Relaxed structures: PtNiGe2

Biaxial strain was applied to PtNiGe2 in the (001) plane. Positive strain is tensile. Indices refer to the conventional cell of the ordered crystal (P21/m). The atoms and the rest of the lattice relaxed, so that the only stress is the imposed one.

PtNiGe2 (P21/m), -1.5% biaxial strain in the (001) plane, relaxed in PBEsol (VASP):
{"group": "P2_1/m", "cell": {"a": 5.372, "b": 3.542, "c": 6.103, "beta": 90.19}, "sites": [["Ge", "2e", 0.1707, 0.75, 0.4119], ["Ge", "2e", 0.2911, 0.25, 0.919], ["Ni", "2e", 0.0058, 0.75, 0.8057], ["Pt", "2e", 0.4984, 0.25, 0.3028]]}

PtNiGe2 (P21/m), -0.75% biaxial strain in the (001) plane, relaxed in PBEsol (VASP):
{"group": "P2_1/m", "cell": {"a": 5.413, "b": 3.569, "c": 6.047, "beta": 90.14}, "sites": [["Ge", "2e", 0.171, 0.75, 0.4101], ["Ge", "2e", 0.2919, 0.25, 0.9173], ["Ni", "2e", 0.0059, 0.75, 0.8068], ["Pt", "2e", 0.4983, 0.25, 0.3036]]}

PtNiGe2 (P21/m), +0.75% biaxial strain in the (001) plane, relaxed in PBEsol (VASP):
{"group": "P2_1/m", "cell": {"a": 5.495, "b": 3.623, "c": 5.943, "beta": 90.06}, "sites": [["Ge", "2e", 0.1717, 0.75, 0.4067], ["Ge", "2e", 0.2933, 0.25, 0.9139], ["Ni", "2e", 0.006, 0.75, 0.8086], ["Pt", "2e", 0.4983, 0.25, 0.3046]]}

PtNiGe2 (P21/m), +1.5% biaxial strain in the (001) plane, relaxed in PBEsol (VASP):
{"group": "P2_1/m", "cell": {"a": 5.536, "b": 3.65, "c": 5.894, "beta": 90.02}, "sites": [["Ge", "2e", 0.172, 0.75, 0.405], ["Ge", "2e", 0.2937, 0.25, 0.9123], ["Ni", "2e", 0.006, 0.75, 0.8092], ["Pt", "2e", 0.4984, 0.25, 0.305]]}

PtNiGe2 (P21/m), +1.5% biaxial strain in the (001) plane, other dimensions held, relaxed in PBEsol (VASP):
{"group": "P2_1/m", "cell": {"a": 5.536, "b": 3.65, "c": 5.994, "beta": 90.1}, "sites": [["Ge", "2e", 0.1739, 0.75, 0.4071], ["Ge", "2e", 0.2924, 0.25, 0.9139], ["Ni", "2e", 0.0043, 0.75, 0.8072], ["Pt", "2e", 0.4996, 0.25, 0.3035]]}
